Relaxed structures: NaBiTi2O6

One point defect at a time was put into NaBiTi2O6: Na vacancy; Ti vacancy. The perfect cell has 40 atoms. Its lattice was held, and the atoms relaxed.

NaBiTi2O6 (P4mm), relaxed in vdW-DF2 (VASP):
{"group": "P4mm", "cell": {"a": 5.414, "c": 4.753}, "sites": [["Bi", "1b", 0.5, 0.5, 0.0635], ["Na", "1a", 0, 0, 0.0452], ["O", "2c", 0, 0.5, 0.8458], ["O", "4d", 0.2553, 0.2553, 0.3551], ["Ti", "2c", 0, 0.5, 0.4746]]}

A neutral Na vacancy in NaBiTi2O6 (P4mm), 40-atom cell, spin-polarized, relaxed in r2SCAN (our DFT code):
{"group": "I4mm", "cell": {"a": 10.714, "c": 8.809}, "sites": [["Bi", "8c", 0.2459, 0.2459, 0.4741], ["Na", "2a", 0, 0, 0.484], ["Na", "4b", 0, 0.5, 0.4909], ["O", "8c", 0.1292, 0.1292, 0.314], ["O", "8c", 0.1322, 0.1322, 0.8247], ["O", "8d", 0, 0.2431, 0.5756], ["O", "8d", 0, 0.266, 0.0628], ["O", "16e", 0.127, 0.3705, 0.3217], ["Ti", "8d", 0, 0.2472, 0.7733], ["Ti", "8d", 0, 0.2516, 0.2573]]}

A neutral Na vacancy in NaBiTi2O6 (P4mm), 40-atom cell, spin-polarized, relaxed in PBEsol (our DFT code):
{"group": "I4mm", "cell": {"a": 10.763, "c": 8.481}, "sites": [["Bi", "8c", 0.2443, 0.2443, 0.5196], ["Na", "2a", 0, 0, 0.509], ["Na", "4b", 0, 0.5, 0.0025], ["O", "8c", 0.129, 0.129, 0.6878], ["O", "8c", 0.1326, 0.1326, 0.1763], ["O", "8d", 0, 0.2429, 0.4293], ["O", "8d", 0, 0.264, 0.9435], ["O", "16e", 0.1269, 0.3701, 0.6806], ["Ti", "8d", 0, 0.247, 0.2218], ["Ti", "8d", 0, 0.2511, 0.7404]]}

A neutral Na vacancy in NaBiTi2O6 (P4mm), 40-atom cell, spin-polarized, relaxed in vdW-DF2 (VASP):
{"group": "I4mm", "cell": {"a": 10.827, "c": 9.506}, "sites": [["Bi", "8c", 0.25, 0.25, 0.9708], ["Na", "2a", 0, 0, 0.4746], ["Na", "4b", 0, 0.5, 0.4843], ["O", "8c", 0.129, 0.129, 0.3164], ["O", "8c", 0.1304, 0.1304, 0.8201], ["O", "8d", 0, 0.2462, 0.5786], ["O", "8d", 0, 0.2675, 0.0749], ["O", "16e", 0.1272, 0.3727, 0.3235], ["Ti", "8d", 0, 0.2476, 0.7644], ["Ti", "8d", 0, 0.2524, 0.2587]]}

A neutral Na vacancy in NaBiTi2O6 (P4mm), 40-atom cell, spin-polarized, relaxed in r2SCAN+D3(BJ)-ATM (our DFT code) (doubtful):
{"group": "I4mm", "cell": {"a": 10.749, "c": 8.555}, "sites": [["Bi", "8c", 0.2446, 0.2446, 0.5217], ["Na", "2a", 0, 0, 0.5124], ["Na", "4b", 0, 0.5, 0.0056], ["O", "8c", 0.1291, 0.1291, 0.687], ["O", "8c", 0.1327, 0.1327, 0.1755], ["O", "8d", 0, 0.2429, 0.4278], ["O", "8d", 0, 0.2649, 0.942], ["O", "16e", 0.127, 0.37, 0.6796], ["Ti", "8d", 0, 0.247, 0.223], ["Ti", "8d", 0, 0.2512, 0.7413]]}

A neutral Ti vacancy in NaBiTi2O6 (P4mm), 40-atom cell, relaxed in r2SCAN (our DFT code) (doubtful):
39
Lattice="0 0 8.8089 0 7.5761 4.4045 -7.5761 0 4.4045" pbc="T T T"
O -2.007 0.025 1.739
O -0.188 1.941 1.928
O -2.271 1.99 3.954
Bi -0.176 3.958 4.617
Na -7.563 0.155 4.748
Na -3.948 3.769 4.748
O 0.001 1.956 5.74
O -1.99 0.007 5.918
O -5.559 0.143 6.067
O -3.937 1.766 6.067
O -1.892 3.798 6.061
O -0.016 5.675 6.061
O -3.818 5.788 6.143
O -5.735 3.97 6.332
Ti -1.807 1.839 6.418
Ti -1.92 5.703 6.586
O -4.909 1.116 6.909
O -1.736 1.744 8.132
O -1.964 5.746 8.308
O -5.784 6.053 8.358
Na -3.66 3.833 8.842
Na -0.049 7.443 8.841
Bi -3.746 7.528 8.934
O -5.75 3.782 10.145
O -5.67 0.06 10.2
O -3.853 1.877 10.2
O -3.8 5.773 10.323
O -1.94 3.821 10.487
O -0.039 5.723 10.487
Ti -5.714 1.921 10.771
Ti -5.632 5.589 10.823
Ti -1.885 5.668 10.87
Ti -2.019 1.972 11.009
O -5.803 2.009 12.506
O -5.538 5.518 12.537
O -1.929 5.712 12.646
Bi -3.681 7.463 13.479
Bi -7.292 3.498 13.793
Ti -5.766 5.801 15.414

A neutral Ti vacancy in NaBiTi2O6 (P4mm), 40-atom cell, relaxed in PBEsol (our DFT code):
39
Lattice="0 0 8.4811 0 7.6106 4.2406 -7.6106 0 4.2406" pbc="T T T"
O -2.011 0.025 1.719
O -0.189 1.968 1.945
O -2.335 2.009 3.844
Bi -0.182 3.98 4.373
Na -7.59 0.159 4.555
Na -3.97 3.78 4.556
O -2.003 0.013 5.718
O -5.587 0.154 5.89
O -3.964 1.777 5.891
O -1.9 3.81 5.868
O -0.011 5.699 5.867
O -3.836 5.813 5.961
Ti -1.794 1.848 6.162
O -5.777 3.99 6.185
Ti -1.915 5.715 6.336
O -4.948 1.138 6.724
O -1.7 1.757 7.889
O -1.952 5.753 8.061
O -5.82 6.136 8.085
Na -3.703 3.835 8.398
Na -0.037 7.502 8.399
Bi -3.788 7.588 8.573
O -7.607 1.964 9.725
O -5.775 3.795 9.724
O -5.694 0.064 9.776
O -3.875 1.882 9.776
O -3.824 5.802 9.957
O -1.948 3.833 10.084
O -0.033 5.747 10.085
Ti -5.732 1.921 10.317
Ti -5.659 5.593 10.401
Ti -1.89 5.689 10.404
Ti -2.036 1.977 10.573
O -5.823 2.012 12.056
O -5.568 5.5 12.129
O -1.939 5.736 12.203
Bi -3.671 7.47 12.919
Bi -7.317 3.507 13.266
Ti -5.788 5.836 14.814

A neutral Ti vacancy in NaBiTi2O6 (P4mm), 40-atom cell, relaxed in vdW-DF2 (VASP):
39
Lattice="0 0 9.5063 0 7.656 4.7531 -7.656 0 4.7531" pbc="T T T"
O -2.017 0.017 1.815
O -0.197 1.947 2.062
O -2.33 1.991 4.146
Bi -0.178 4.005 5.037
Na -7.631 0.152 5.171
Na -3.99 3.793 5.173
O -0.002 1.967 6.231
O -2.007 0.022 6.401
O -1.928 3.829 6.53
O -0.008 5.748 6.533
O -5.673 0.124 6.595
O -3.958 1.837 6.596
O -3.854 5.834 6.564
O -5.786 4.017 6.819
Ti -1.806 1.853 7.004
Ti -1.963 5.781 7.121
O -4.932 1.096 7.488
O -1.686 1.741 8.744
O -2.047 5.862 8.876
O -5.829 6.151 8.899
Na -3.71 3.918 9.654
Na -0.094 7.535 9.654
Bi -3.828 7.652 9.685
O -5.738 0.05 10.977
O -3.882 1.908 10.974
O -5.797 3.828 10.984
O -3.854 5.834 11.16
O -1.962 3.873 11.28
O -0.05 5.787 11.276
Ti -5.758 1.927 11.627
Ti -5.686 5.63 11.759
Ti -1.917 5.742 11.762
Ti -2.052 1.986 11.873
O -5.783 1.954 13.405
O -5.575 5.511 13.499
O -1.932 5.761 13.563
Bi -3.72 7.541 14.542
Bi -7.386 3.55 14.935
Ti -5.82 5.873 16.626

A neutral Ti vacancy in NaBiTi2O6 (P4mm), 40-atom cell, relaxed in r2SCAN+D3(BJ)-ATM (our DFT code):
39
Lattice="0 0 8.5547 0 7.6005 4.2774 -7.6005 0 4.2774" pbc="T T T"
O -2.01 0.023 1.715
O -0.186 1.959 1.94
O -2.328 2.02 3.859
Bi -3.808 0.002 4.399
Bi -0.185 3.976 4.434
Na -7.582 0.15 4.616
Na -3.954 3.778 4.616
O -2.01 0.02 5.755
O -1.892 3.805 5.916
O -0.01 5.687 5.914
O -5.588 0.157 5.955
O -3.962 1.786 5.955
O -3.829 5.807 5.994
Ti -1.787 1.845 6.231
O -5.765 3.982 6.218
Ti -1.917 5.713 6.404
O -4.969 1.166 6.785
O -1.68 1.743 7.949
O -1.951 5.749 8.121
O -5.825 6.126 8.138
Na -3.699 3.841 8.498
Na -0.046 7.494 8.498
O -7.595 1.959 9.821
O -5.766 3.788 9.82
O -5.682 0.06 9.852
O -3.866 1.875 9.853
O -3.826 5.801 10.028
O -1.945 3.827 10.154
O -0.033 5.741 10.157
Ti -5.72 1.913 10.413
Ti -5.651 5.58 10.506
Ti -1.888 5.682 10.491
Ti -2.031 1.979 10.665
O -5.791 1.985 12.154
O -5.547 5.475 12.224
O -1.927 5.718 12.283
Bi -3.669 7.462 13.041
Bi -7.295 3.49 13.383
Ti -5.785 5.826 14.944

A neutral Ti vacancy in NaBiTi2O6 (P4mm), 40-atom cell, relaxed in HSE06 (our DFT code):
39
Lattice="0 0 9.1021 0 7.5209 4.551 -7.5209 0 4.551" pbc="T T T"
O -1.999 0.027 1.752
O -0.198 1.918 1.916
O -2.192 1.925 4.045
Bi -0.155 3.91 4.838
Na -7.5 0.17 4.9
Na -3.936 3.733 4.901
O -0.007 1.947 5.97
O -5.49 0.131 6.21
O -3.896 1.724 6.21
O -1.883 3.773 6.218
O -0.018 5.64 6.218
O -3.793 5.752 6.304
O -5.684 3.952 6.467
Ti -1.823 1.825 6.636
Ti -1.914 5.669 6.771
O -4.819 1.054 7.047
O -1.793 1.761 8.327
O -1.968 5.723 8.484
O -5.69 5.945 8.596
Na -3.604 3.803 9.23
Bi -3.656 7.411 9.243
Na -0.043 7.357 9.227
O -5.716 3.762 10.524
O -5.635 0.057 10.612
O -3.824 1.871 10.61
O -3.754 5.715 10.665
O -1.962 7.509 10.667
O -1.921 3.804 10.894
O -0.048 5.676 10.894
Ti -5.688 1.922 11.187
Ti -5.592 5.579 11.187
Ti -1.88 5.636 11.327
Ti -1.997 1.952 11.406
O -5.796 2.03 12.896
O -5.526 5.553 12.879
O -1.942 5.697 13.07
Bi -3.69 7.443 13.998
Bi -7.28 3.513 14.297
Ti -5.718 5.75 15.957
